Relaxed structures: YCuGa5

In YCuGa5, every Ga atom was replaced by Mg, Zn or Pb. Each began in the structure of YCuGa5, and the atoms and the lattice relaxed within its symmetry.

YCuGa5 (P4/mmm), relaxed in r2SCAN+rVV10+SOC (our DFT code):
{"group": "P4/mmm", "cell": {"a": 4.276, "c": 6.745}, "sites": [["Cu", "1b", 0, 0, 0.5], ["Ga", "1c", 0.5, 0.5, 0], ["Ga", "4i", 0, 0.5, 0.3042], ["Y", "1a", 0, 0, 0]]}

YCuGa5 (P4/mmm), relaxed in r2SCAN-L (VASP):
{"group": "P4/mmm", "cell": {"a": 4.307, "c": 6.777}, "sites": [["Cu", "1b", 0, 0, 0.5], ["Ga", "1c", 0.5, 0.5, 0], ["Ga", "4i", 0, 0.5, 0.3039], ["Y", "1a", 0, 0, 0]]}

YCuGa5 (P4/mmm), relaxed in vdW-DF-C09 (SIESTA):
{"group": "P4/mmm", "cell": {"a": 4.298, "c": 6.785}, "sites": [["Cu", "1b", 0, 0, 0.5], ["Ga", "1c", 0.5, 0.5, 0], ["Ga", "4i", 0, 0.5, 0.3018], ["Y", "1a", 0, 0, 0]]}

YCuMg5 (P4/mmm), relaxed in PBEsol (our DFT code):
{"group": "P4/mmm", "cell": {"a": 4.53, "c": 7.647}, "sites": [["Cu", "1b", 0, 0, 0.5], ["Mg", "1c", 0.5, 0.5, 0], ["Mg", "4i", 0, 0.5, 0.3077], ["Y", "1a", 0, 0, 0]]}

YCuMg5 (P4/mmm), relaxed in r2SCAN+rVV10+SOC (our DFT code):
{"group": "P4/mmm", "cell": {"a": 4.542, "c": 7.703}, "sites": [["Cu", "1b", 0, 0, 0.5], ["Mg", "1c", 0.5, 0.5, 0], ["Mg", "4i", 0, 0.5, 0.3091], ["Y", "1a", 0, 0, 0]]}

YCuMg5 (P4/mmm), relaxed in r2SCAN-L (VASP):
{"group": "P4/mmm", "cell": {"a": 4.533, "c": 7.64}, "sites": [["Cu", "1b", 0, 0, 0.5], ["Mg", "1c", 0.5, 0.5, 0], ["Mg", "4i", 0, 0.5, 0.3077], ["Y", "1a", 0, 0, 0]]}

YCuMg5 (P4/mmm), relaxed in HSE06 (our DFT code):
{"group": "P4/mmm", "cell": {"a": 4.568, "c": 7.764}, "sites": [["Cu", "1b", 0, 0, 0.5], ["Mg", "1c", 0.5, 0.5, 0], ["Mg", "4i", 0, 0.5, 0.3077], ["Y", "1a", 0, 0, 0]]}

YCuMg5 (P4/mmm), relaxed in vdW-DF-C09 (SIESTA):
{"group": "P4/mmm", "cell": {"a": 4.543, "c": 7.636}, "sites": [["Cu", "1b", 0, 0, 0.5], ["Mg", "1c", 0.5, 0.5, 0], ["Mg", "4i", 0, 0.5, 0.3058], ["Y", "1a", 0, 0, 0]]}

YCuZn5 (P4/mmm), relaxed in PBEsol (our DFT code):
{"group": "P4/mmm", "cell": {"a": 4.221, "c": 6.606}, "sites": [["Cu", "1b", 0, 0, 0.5], ["Y", "1a", 0, 0, 0], ["Zn", "1c", 0.5, 0.5, 0], ["Zn", "4i", 0, 0.5, 0.3044]]}

YCuZn5 (P4/mmm), relaxed in r2SCAN+rVV10+SOC (our DFT code):
{"group": "P4/mmm", "cell": {"a": 4.225, "c": 6.643}, "sites": [["Cu", "1b", 0, 0, 0.5], ["Y", "1a", 0, 0, 0], ["Zn", "1c", 0.5, 0.5, 0], ["Zn", "4i", 0, 0.5, 0.3061]]}

YCuZn5 (P4/mmm), relaxed in HSE06 (our DFT code):
{"group": "P4/mmm", "cell": {"a": 4.274, "c": 6.856}, "sites": [["Cu", "1b", 0, 0, 0.5], ["Y", "1a", 0, 0, 0], ["Zn", "1c", 0.5, 0.5, 0], ["Zn", "4i", 0, 0.5, 0.3064]]}

YCuZn5 (P4/mmm), relaxed in vdW-DF-C09 (SIESTA):
{"group": "P4/mmm", "cell": {"a": 4.189, "c": 6.599}, "sites": [["Cu", "1b", 0, 0, 0.5], ["Y", "1a", 0, 0, 0], ["Zn", "1c", 0.5, 0.5, 0], ["Zn", "4i", 0, 0.5, 0.3018]]}

YCuPb5 (P4/mmm), relaxed in PBEsol (our DFT code):
{"group": "P4/mmm", "cell": {"a": 4.733, "c": 8.323}, "sites": [["Cu", "1b", 0, 0, 0.5], ["Pb", "1c", 0.5, 0.5, 0], ["Pb", "4i", 0, 0.5, 0.301], ["Y", "1a", 0, 0, 0]]}

YCuPb5 (P4/mmm), relaxed in r2SCAN+rVV10+SOC (our DFT code):
{"group": "P4/mmm", "cell": {"a": 4.797, "c": 8.154}, "sites": [["Cu", "1b", 0, 0, 0.5], ["Pb", "1c", 0.5, 0.5, 0], ["Pb", "4i", 0, 0.5, 0.3009], ["Y", "1a", 0, 0, 0]]}

YCuPb5 (P4/mmm), relaxed in r2SCAN-L (VASP):
{"group": "P4/mmm", "cell": {"a": 4.778, "c": 8.534}, "sites": [["Cu", "1b", 0, 0, 0.5], ["Pb", "1c", 0.5, 0.5, 0], ["Pb", "4i", 0, 0.5, 0.3015], ["Y", "1a", 0, 0, 0]]}

YCuPb5 (P4/mmm), relaxed in HSE06 (our DFT code):
{"group": "P4/mmm", "cell": {"a": 4.786, "c": 8.44}, "sites": [["Cu", "1b", 0, 0, 0.5], ["Pb", "1c", 0.5, 0.5, 0], ["Pb", "4i", 0, 0.5, 0.2998], ["Y", "1a", 0, 0, 0]]}

YCuPb5 (P4/mmm), relaxed in vdW-DF-C09 (SIESTA):
{"group": "P4/mmm", "cell": {"a": 4.763, "c": 8.334}, "sites": [["Cu", "1b", 0, 0, 0.5], ["Pb", "1c", 0.5, 0.5, 0], ["Pb", "4i", 0, 0.5, 0.3004], ["Y", "1a", 0, 0, 0]]}
